Computed properties of Sr4N4ClF (C2)

This crystal was modelled from Ba2N2F (C2/c) by replacing 50% of the F by Cl in an ordered pattern, then replacing Ba by Sr.

r2SCAN: meta-GGA DFT (VASP), gave the structure
HSE06: hybrid DFT (VASP), at the r2SCAN geometry
PBEsol: plane-wave DFT (VASP), relaxed for itself
SevenNet-l3i5: machine-learned potential, relaxed for itself

Computing times, on virtual CPUs of a shared Intel Xeon server
Method | k-points | One run
r2SCAN (VASP) | 8×8×5 | not given
r2SCAN (GPAW) | 8×8×5 | 16 min on 8 CPUs
PBEsol (VASP) | 8×8×5 | not given
SCAN+rVV10 (VASP) | 8×8×5 | not given
HSE06 (VASP) | 8×8×6 | not given
SevenNet-l3i5 | n/a | under 1 s on 1 CPU
One run is the wall time to compute the 10-atom cell from scratch, at fixed geometry with those k-points, plus any analysis of its bands, orbitals and charges, which differs between methods. HSE06 (VASP) takes its exact exchange from every second k-point along each axis.

HSE06 tends to make a metal's bands too wide and its moments too large, so a GGA is often nearer to measurement. The density of states is a broadened average over interpolated bands, and can be 20% or more from the value at the Fermi level itself.

data_Sr4N4ClF
_symmetry_space_group_name_H-M 'C2'
_symmetry_Int_Tables_number 5
_cell_length_a 14.087
_cell_length_b 4.114
_cell_length_c 6.727
_cell_angle_alpha 90
_cell_angle_beta 104.03
_cell_angle_gamma 90
loop_
_atom_site_label
_atom_site_fract_x
_atom_site_fract_y
_atom_site_fract_z
N1 0.2201 0.3833 0.2715
N2 0.2764 0.1515 0.2259
Cl1 0 0.7336 0
F1 0 0.1099 0.5
Sr1 0.3564 0.7059 0.1127
Sr2 0.3565 0.3376 0.6006

Formation energy (eV/atom): r2SCAN gives −1.531, PBEsol gives −1.440, SevenNet-l3i5 gives −1.360
Volume per atom (Å³): r2SCAN gives 18.91, PBEsol gives 18.41, SevenNet-l3i5 gives 20.11
Density of states at E_F (states/eV per atom): r2SCAN gives 0.36, HSE06 gives 0.15, PBEsol gives 0.39

It has no band gap in r2SCAN, and the states at the Fermi level are mainly N p. It has none in HSE06 either.

At 0 K, SevenNet-l3i5 finds it unstable, with imaginary vibration at the zone centre (down to 67i cm⁻¹).